Relaxed structures: Ge5SSe2Te2

In Ge5SSe2Te2, every Ge atom was replaced by Cd or Sn. Each began in the structure of Ge5SSe2Te2, and the atoms and the lattice relaxed within its symmetry.

Ge5SSe2Te2 (R3m), relaxed in r2SCAN (our DFT code):
{"group": "R3m", "cell": {"a": 4.003, "c": 53.701}, "sites": [["Ge", "3a", 0, 0, 0.1984], ["Ge", "3a", 0, 0, 0.3944], ["Ge", "3a", 0, 0, 0.5968], ["Ge", "3a", 0, 0, 0.7998], ["Ge", "3a", 0, 0, 0.9902], ["S", "3a", 0, 0, 0.3028], ["Se", "3a", 0, 0, 0.5076], ["Se", "3a", 0, 0, 0.906], ["Te", "3a", 0, 0, 0.1047], ["Te", "3a", 0, 0, 0.6993]]}

Ge5SSe2Te2 (R3m), relaxed in vdW-DF2 (VASP):
{"group": "R3m", "cell": {"a": 4.162, "c": 59.486}, "sites": [["Ge", "3a", 0, 0, 0.1975], ["Ge", "3a", 0, 0, 0.3936], ["Ge", "3a", 0, 0, 0.5955], ["Ge", "3a", 0, 0, 0.7994], ["Ge", "3a", 0, 0, 0.9888], ["S", "3a", 0, 0, 0.303], ["Se", "3a", 0, 0, 0.5085], ["Se", "3a", 0, 0, 0.9065], ["Te", "3a", 0, 0, 0.1064], ["Te", "3a", 0, 0, 0.7007]]}

Ge5SSe2Te2 (R3m), relaxed in HSE06 (our DFT code):
{"group": "R3m", "cell": {"a": 4.002, "c": 52.862}, "sites": [["Ge", "3a", 0, 0, 0.0097], ["Ge", "3a", 0, 0, 0.1997], ["Ge", "3a", 0, 0, 0.403], ["Ge", "3a", 0, 0, 0.6051], ["Ge", "3a", 0, 0, 0.8014], ["S", "3a", 0, 0, 0.6977], ["Se", "3a", 0, 0, 0.0945], ["Se", "3a", 0, 0, 0.4928], ["Te", "3a", 0, 0, 0.3008], ["Te", "3a", 0, 0, 0.8955]]}

Cd5SSe2Te2 (R3m), unstable to distortion according to a learned potential, relaxed in LDA (CP2K):
{"group": "R3m", "cell": {"a": 4.009, "c": 50.07}, "sites": [["Cd", "3a", 0, 0, 0.0083], ["Cd", "3a", 0, 0, 0.1935], ["Cd", "3a", 0, 0, 0.4005], ["Cd", "3a", 0, 0, 0.601], ["Cd", "3a", 0, 0, 0.7968], ["S", "3a", 0, 0, 0.7034], ["Se", "3a", 0, 0, 0.0986], ["Se", "3a", 0, 0, 0.496], ["Te", "3a", 0, 0, 0.3039], ["Te", "3a", 0, 0, 0.898]]}

Sn5SSe2Te2 (R3m), relaxed in vdW-DF2 (VASP):
{"group": "R3m", "cell": {"a": 4.477, "c": 58.911}, "sites": [["S", "3a", 0, 0, 0.7074], ["Se", "3a", 0, 0, 0.1025], ["Se", "3a", 0, 0, 0.5005], ["Sn", "3a", 0, 0, 0.0027], ["Sn", "3a", 0, 0, 0.1918], ["Sn", "3a", 0, 0, 0.3959], ["Sn", "3a", 0, 0, 0.5972], ["Sn", "3a", 0, 0, 0.7939], ["Te", "3a", 0, 0, 0.3067], ["Te", "3a", 0, 0, 0.9012]]}

Sn5SSe2Te2 (R3m), relaxed in HSE06 (our DFT code):
{"group": "R3m", "cell": {"a": 4.309, "c": 54.063}, "sites": [["S", "3a", 0, 0, 0.7059], ["Se", "3a", 0, 0, 0.1011], ["Se", "3a", 0, 0, 0.4991], ["Sn", "3a", 0, 0, 0.0045], ["Sn", "3a", 0, 0, 0.193], ["Sn", "3a", 0, 0, 0.3972], ["Sn", "3a", 0, 0, 0.5986], ["Sn", "3a", 0, 0, 0.7952], ["Te", "3a", 0, 0, 0.3056], ["Te", "3a", 0, 0, 0.8998]]}

Sn5SSe2Te2 (R3m), held on the lattice of Ge5SSe2Te2, relaxed in r2SCAN (our DFT code):
{"group": "R3m", "cell": {"a": 4.004, "c": 53.637}, "sites": [["S", "3a", 0, 0, 0.2967], ["Se", "3a", 0, 0, 0.5039], ["Se", "3a", 0, 0, 0.9017], ["Sn", "3a", 0, 0, 0.2027], ["Sn", "3a", 0, 0, 0.3989], ["Sn", "3a", 0, 0, 0.6005], ["Sn", "3a", 0, 0, 0.8048], ["Sn", "3a", 0, 0, 0.9931], ["Te", "3a", 0, 0, 0.1019], ["Te", "3a", 0, 0, 0.6957]]}

Sn5SSe2Te2 (R3m), held on the lattice of Ge5SSe2Te2, relaxed in HSE06 (our DFT code):
{"group": "R3m", "cell": {"a": 4.003, "c": 52.863}, "sites": [["S", "3a", 0, 0, 0.7033], ["Se", "3a", 0, 0, 0.0982], ["Se", "3a", 0, 0, 0.4961], ["Sn", "3a", 0, 0, 0.0071], ["Sn", "3a", 0, 0, 0.1951], ["Sn", "3a", 0, 0, 0.3994], ["Sn", "3a", 0, 0, 0.6011], ["Sn", "3a", 0, 0, 0.7972], ["Te", "3a", 0, 0, 0.3044], ["Te", "3a", 0, 0, 0.8981]]}
